Relaxed structures: WTe2

The crystal structure of WTe2 was changed from trigonal prismatic (2H) to P21/m, octahedral (1T) or pyrite. The composition was held, and the atoms and the lattice relaxed within each structure's symmetry.

WTe2 (Pnma), relaxed in rVV10:
{"group": "Pnma", "cell": {"a": 6.371, "b": 3.567, "c": 14.293}, "sites": [["Te", "4c", 0.075, 0.25, 0.397], ["Te", "4c", 0.0801, 0.75, 0.1482], ["W", "4c", 0.1766, 0.25, 0.0077]]}
